Relaxed structures: Sn2PbSi

In Sn2PbSi, a fraction x of the Si atoms was replaced by C. Every composition used one cell of 8 atoms with 2 of these sites, and the atoms and the lattice relaxed.

Sn2PbSi (I-42d), relaxed in SG4 (VASP):
{"group": "I-42d", "cell": {"a": 6.354, "c": 12.542}, "sites": [["Pb", "4a", 0, 0, 0], ["Si", "4b", 0, 0, 0.5], ["Sn", "8d", 0.2109, 0.75, 0.625]]}

Sn4Pb2SiC (I-4), relaxed in PBEsol (our DFT code):
{"group": "I-4", "cell": {"a": 6.179, "c": 11.771}, "sites": [["C", "2d", 0, 0.5, 0.75], ["Pb", "2a", 0, 0, 0], ["Pb", "2c", 0, 0.5, 0.25], ["Si", "2b", 0, 0, 0.5], ["Sn", "8g", 0.1828, 0.7195, 0.6356]]}

Sn4Pb2SiC (I-4), relaxed in SG4 (VASP):
{"group": "I-4", "cell": {"a": 6.171, "c": 11.698}, "sites": [["C", "2d", 0, 0.5, 0.75], ["Pb", "2a", 0, 0, 0], ["Pb", "2c", 0, 0.5, 0.25], ["Si", "2b", 0, 0, 0.5], ["Sn", "8g", 0.1814, 0.7195, 0.6356]]}

Sn4Pb2SiC (I-4), relaxed in HSE06 (our DFT code):
{"group": "I-4", "cell": {"a": 6.169, "c": 11.831}, "sites": [["C", "2d", 0, 0.5, 0.75], ["Pb", "2a", 0, 0, 0], ["Pb", "2c", 0, 0.5, 0.25], ["Si", "2b", 0, 0, 0.5], ["Sn", "8g", 0.1843, 0.7194, 0.6355]]}

Sn4Pb2SiC (I-4), relaxed in LDA (CP2K):
{"group": "I-4", "cell": {"a": 6.032, "c": 11.607}, "sites": [["C", "2d", 0, 0.5, 0.75], ["Pb", "2a", 0, 0, 0], ["Pb", "2c", 0, 0.5, 0.25], ["Si", "2b", 0, 0, 0.5], ["Sn", "8g", 0.188, 0.7194, 0.635]]}

Sn2PbC (I-42d), relaxed in PBEsol (our DFT code):
{"group": "I-42d", "cell": {"a": 5.995, "c": 10.931}, "sites": [["C", "4b", 0, 0, 0.5], ["Pb", "4a", 0, 0, 0], ["Sn", "8d", 0.1561, 0.75, 0.625]]}

Sn2PbC (I-42d), relaxed in SG4 (VASP):
{"group": "I-42d", "cell": {"a": 5.997, "c": 10.822}, "sites": [["C", "4b", 0, 0, 0.5], ["Pb", "4a", 0, 0, 0], ["Sn", "8d", 0.1542, 0.75, 0.625]]}

Sn2PbC (I-42d), relaxed in HSE06 (our DFT code):
{"group": "I-42d", "cell": {"a": 5.966, "c": 11.041}, "sites": [["C", "4b", 0, 0, 0.5], ["Pb", "4a", 0, 0, 0], ["Sn", "8d", 0.1585, 0.75, 0.625]]}

Sn2PbC (I-42d), relaxed in LDA (CP2K):
{"group": "I-42d", "cell": {"a": 5.831, "c": 10.875}, "sites": [["C", "4b", 0, 0, 0.5], ["Pb", "4a", 0, 0, 0], ["Sn", "8d", 0.1629, 0.75, 0.625]]}
